Relaxed structures: Sc5Ru4In

In Sc5Ru4In, every Sc atom was replaced by Mg, Zr or Lu. Each began in the structure of Sc5Ru4In, and the atoms and the lattice relaxed within its symmetry.

Sc5Ru4In (P4/mmm), relaxed in PBEsol (our DFT code):
{"group": "P4/mmm", "cell": {"a": 3.203, "c": 16.648}, "sites": [["In", "1d", 0.5, 0.5, 0.5], ["Ru", "2h", 0.5, 0.5, 0.0953], ["Ru", "2h", 0.5, 0.5, 0.2863], ["Sc", "1a", 0, 0, 0], ["Sc", "2g", 0, 0, 0.1875], ["Sc", "2g", 0, 0, 0.3718]]}

Sc5Ru4In (P4/mmm), relaxed in r2SCAN-L (VASP):
{"group": "P4/mmm", "cell": {"a": 3.244, "c": 16.838}, "sites": [["In", "1d", 0.5, 0.5, 0.5], ["Ru", "2h", 0.5, 0.5, 0.0955], ["Ru", "2h", 0.5, 0.5, 0.2869], ["Sc", "1a", 0, 0, 0], ["Sc", "2g", 0, 0, 0.188], ["Sc", "2g", 0, 0, 0.3721]]}

Sc5Ru4In (P4/mmm), relaxed in r2SCAN+SOC (our DFT code):
{"group": "P4/mmm", "cell": {"a": 3.233, "c": 16.783}, "sites": [["In", "1d", 0.5, 0.5, 0.5], ["Ru", "2h", 0.5, 0.5, 0.0954], ["Ru", "2h", 0.5, 0.5, 0.2866], ["Sc", "1a", 0, 0, 0], ["Sc", "2g", 0, 0, 0.1877], ["Sc", "2g", 0, 0, 0.3717]]}

Sc5Ru4In (P4/mmm), relaxed in HSE06 (our DFT code):
{"group": "P4/mmm", "cell": {"a": 3.228, "c": 16.789}, "sites": [["In", "1d", 0.5, 0.5, 0.5], ["Ru", "2h", 0.5, 0.5, 0.0951], ["Ru", "2h", 0.5, 0.5, 0.2866], ["Sc", "1a", 0, 0, 0], ["Sc", "2g", 0, 0, 0.1877], ["Sc", "2g", 0, 0, 0.3709]]}

Sc5Ru4In (P4/mmm), relaxed in HSEsol+SOC (our DFT code):
{"group": "P4/mmm", "cell": {"a": 3.199, "c": 16.614}, "sites": [["In", "1d", 0.5, 0.5, 0.5], ["Ru", "2h", 0.5, 0.5, 0.0953], ["Ru", "2h", 0.5, 0.5, 0.2868], ["Sc", "1a", 0, 0, 0], ["Sc", "2g", 0, 0, 0.1879], ["Sc", "2g", 0, 0, 0.3715]]}

Mg5Ru4In (P4/mmm), unstable to distortion according to a learned potential, relaxed in PBEsol (our DFT code):
{"group": "P4/mmm", "cell": {"a": 3.32, "c": 14.649}, "sites": [["In", "1d", 0.5, 0.5, 0.5], ["Mg", "1a", 0, 0, 0], ["Mg", "2g", 0, 0, 0.1854], ["Mg", "2g", 0, 0, 0.371], ["Ru", "2h", 0.5, 0.5, 0.0891], ["Ru", "2h", 0.5, 0.5, 0.2755]]}

Mg5Ru4In (P4/mmm), unstable to distortion according to a learned potential, relaxed in r2SCAN+SOC (our DFT code):
{"group": "P4/mmm", "cell": {"a": 3.331, "c": 14.706}, "sites": [["In", "1d", 0.5, 0.5, 0.5], ["Mg", "1a", 0, 0, 0], ["Mg", "2g", 0, 0, 0.1857], ["Mg", "2g", 0, 0, 0.3709], ["Ru", "2h", 0.5, 0.5, 0.0886], ["Ru", "2h", 0.5, 0.5, 0.2757]]}

Mg5Ru4In (P4/mmm), unstable to distortion according to a learned potential, relaxed in HSEsol+SOC (our DFT code):
{"group": "P4/mmm", "cell": {"a": 3.285, "c": 14.619}, "sites": [["In", "1d", 0.5, 0.5, 0.5], ["Mg", "1a", 0, 0, 0], ["Mg", "2g", 0, 0, 0.19], ["Mg", "2g", 0, 0, 0.3736], ["Ru", "2h", 0.5, 0.5, 0.0881], ["Ru", "2h", 0.5, 0.5, 0.2881]]}

Zr5Ru4In (P4/mmm), relaxed in PBEsol (our DFT code):
{"group": "P4/mmm", "cell": {"a": 3.216, "c": 17.222}, "sites": [["In", "1d", 0.5, 0.5, 0.5], ["Ru", "2h", 0.5, 0.5, 0.0936], ["Ru", "2h", 0.5, 0.5, 0.2814], ["Zr", "1a", 0, 0, 0], ["Zr", "2g", 0, 0, 0.1885], ["Zr", "2g", 0, 0, 0.3763]]}

Zr5Ru4In (P4/mmm), relaxed in r2SCAN+SOC (our DFT code):
{"group": "P4/mmm", "cell": {"a": 3.244, "c": 17.39}, "sites": [["In", "1d", 0.5, 0.5, 0.5], ["Ru", "2h", 0.5, 0.5, 0.0935], ["Ru", "2h", 0.5, 0.5, 0.2811], ["Zr", "1a", 0, 0, 0], ["Zr", "2g", 0, 0, 0.1883], ["Zr", "2g", 0, 0, 0.3761]]}

Zr5Ru4In (P4/mmm), relaxed in HSEsol+SOC (our DFT code):
{"group": "P4/mmm", "cell": {"a": 3.209, "c": 17.179}, "sites": [["In", "1d", 0.5, 0.5, 0.5], ["Ru", "2h", 0.5, 0.5, 0.0935], ["Ru", "2h", 0.5, 0.5, 0.281], ["Zr", "1a", 0, 0, 0], ["Zr", "2g", 0, 0, 0.1885], ["Zr", "2g", 0, 0, 0.3763]]}

Lu5Ru4In (P4/mmm), relaxed in PBEsol (our DFT code):
{"group": "P4/mmm", "cell": {"a": 3.317, "c": 17.318}, "sites": [["In", "1d", 0.5, 0.5, 0.5], ["Lu", "1a", 0, 0, 0], ["Lu", "2g", 0, 0, 0.1877], ["Lu", "2g", 0, 0, 0.3728], ["Ru", "2h", 0.5, 0.5, 0.0951], ["Ru", "2h", 0.5, 0.5, 0.2858]]}

Lu5Ru4In (P4/mmm), relaxed in r2SCAN-L (VASP):
{"group": "P4/mmm", "cell": {"a": 3.366, "c": 17.541}, "sites": [["In", "1d", 0.5, 0.5, 0.5], ["Lu", "1a", 0, 0, 0], ["Lu", "2g", 0, 0, 0.1881], ["Lu", "2g", 0, 0, 0.3735], ["Ru", "2h", 0.5, 0.5, 0.0952], ["Ru", "2h", 0.5, 0.5, 0.2867]]}

Lu5Ru4In (P4/mmm), relaxed in r2SCAN+SOC (our DFT code):
{"group": "P4/mmm", "cell": {"a": 3.345, "c": 17.421}, "sites": [["In", "1d", 0.5, 0.5, 0.5], ["Lu", "1a", 0, 0, 0], ["Lu", "2g", 0, 0, 0.1878], ["Lu", "2g", 0, 0, 0.3728], ["Ru", "2h", 0.5, 0.5, 0.0952], ["Ru", "2h", 0.5, 0.5, 0.2862]]}

Lu5Ru4In (P4/mmm), relaxed in HSE06 (our DFT code):
{"group": "P4/mmm", "cell": {"a": 3.358, "c": 17.554}, "sites": [["In", "1d", 0.5, 0.5, 0.5], ["Lu", "1a", 0, 0, 0], ["Lu", "2g", 0, 0, 0.1873], ["Lu", "2g", 0, 0, 0.3715], ["Ru", "2h", 0.5, 0.5, 0.0945], ["Ru", "2h", 0.5, 0.5, 0.2856]]}

Lu5Ru4In (P4/mmm), relaxed in HSEsol+SOC (our DFT code):
{"group": "P4/mmm", "cell": {"a": 3.321, "c": 17.324}, "sites": [["In", "1d", 0.5, 0.5, 0.5], ["Lu", "1a", 0, 0, 0], ["Lu", "2g", 0, 0, 0.1875], ["Lu", "2g", 0, 0, 0.3721], ["Ru", "2h", 0.5, 0.5, 0.0948], ["Ru", "2h", 0.5, 0.5, 0.2858]]}

Lu5Ru4In (P4/mmm), held on the lattice of Sc5Ru4In, relaxed in r2SCAN (our DFT code):
{"group": "P4/mmm", "cell": {"a": 3.232, "c": 16.788}, "sites": [["In", "1d", 0.5, 0.5, 0.5], ["Lu", "1a", 0, 0, 0], ["Lu", "2g", 0, 0, 0.1903], ["Lu", "2g", 0, 0, 0.3783], ["Ru", "2h", 0.5, 0.5, 0.0966], ["Ru", "2h", 0.5, 0.5, 0.2892]]}

Lu5Ru4In (P4/mmm), held on the lattice of Sc5Ru4In, relaxed in PBEsol (our DFT code):
{"group": "P4/mmm", "cell": {"a": 3.203, "c": 16.648}, "sites": [["In", "1d", 0.5, 0.5, 0.5], ["Lu", "1a", 0, 0, 0], ["Lu", "2g", 0, 0, 0.1905], ["Lu", "2g", 0, 0, 0.3788], ["Ru", "2h", 0.5, 0.5, 0.0966], ["Ru", "2h", 0.5, 0.5, 0.2893]]}

Lu5Ru4In (P4/mmm), held on the lattice of Sc5Ru4In, relaxed in r2SCAN+SOC (our DFT code):
{"group": "P4/mmm", "cell": {"a": 3.233, "c": 16.783}, "sites": [["In", "1d", 0.5, 0.5, 0.5], ["Lu", "1a", 0, 0, 0], ["Lu", "2g", 0, 0, 0.1903], ["Lu", "2g", 0, 0, 0.3783], ["Ru", "2h", 0.5, 0.5, 0.0966], ["Ru", "2h", 0.5, 0.5, 0.2892]]}

Lu5Ru4In (P4/mmm), held on the lattice of Sc5Ru4In, relaxed in HSEsol+SOC (our DFT code):
{"group": "P4/mmm", "cell": {"a": 3.199, "c": 16.615}, "sites": [["In", "1d", 0.5, 0.5, 0.5], ["Lu", "1a", 0, 0, 0], ["Lu", "2g", 0, 0, 0.1904], ["Lu", "2g", 0, 0, 0.3783], ["Ru", "2h", 0.5, 0.5, 0.0965], ["Ru", "2h", 0.5, 0.5, 0.2891]]}
